Cubic Sc3CdIr4Rh4Al4 from first principles

This crystal was derived from MgIrRhAl (F-43m) by replacing 25% of the Mg by Cd in an ordered pattern, then replacing Mg by Sc.

Method
r2SCAN: meta-GGA DFT (VASP), gave the structure
PBEsol: plane-wave DFT (Quantum ESPRESSO), relaxed for itself
SevenNet-0: machine-learned potential, relaxed for itself
SOGGA: plane-wave DFT (VASP), relaxed for itself

Computing times, on virtual CPUs of a shared Intel Xeon server
Method | k-points | One run
r2SCAN (VASP) | 5×5×5 | not given
PBEsol (Quantum ESPRESSO) | 5×5×5 | 97 s on 8 CPUs
SOGGA (VASP) | 5×5×5 | not given
SevenNet-0 | n/a | under 1 s on 1 CPU
One run is the wall time to compute the 16-atom cell from scratch, at fixed geometry with those k-points, plus any analysis of its bands, orbitals and charges, which differs between methods.

In a related crystal, the density of states within 0.4 eV of E_F still moved on a denser k-mesh. SOGGA is a GGA for solids, which keeps the gradient expansion to second order. The density of states is a broadened average over interpolated bands, and can be 20% or more from the value at the Fermi level itself.

Structure
data_Sc3CdIr4Rh4Al4
_symmetry_space_group_name_H-M 'P-43m'
_symmetry_Int_Tables_number 215
_cell_length_a 6.203
_cell_length_b 6.203
_cell_length_c 6.203
_cell_angle_alpha 90
_cell_angle_beta 90
_cell_angle_gamma 90
loop_
_atom_site_label
_atom_site_fract_x
_atom_site_fract_y
_atom_site_fract_z
Cd1 0 0 0
Sc1 0 0.5 0.5
Al1 0.5 0.5 0.5
Al2 0 0 0.5
Rh1 0.2503 0.2503 0.7497
Ir1 0.2503 0.2503 0.2503

Stability
At 0 K, SevenNet-0 finds no imaginary vibration at the zone centre.

Properties
Method | Formation energy (eV/atom) | Volume per atom (Å³) | Bulk modulus (GPa) | Density of states within 0.4 eV of E_F (states/eV per atom)
r2SCAN | −0.986 | 14.91 | n/a | 0.19
PBEsol | −0.893 | 14.64 | n/a | 0.20
SevenNet-0 | −0.920 | 15.28 | 179 | n/a
SOGGA | −0.864 | 14.57 | n/a | 0.20

It has no band gap in r2SCAN, and the states at the Fermi level are mainly Rh d and Ir d.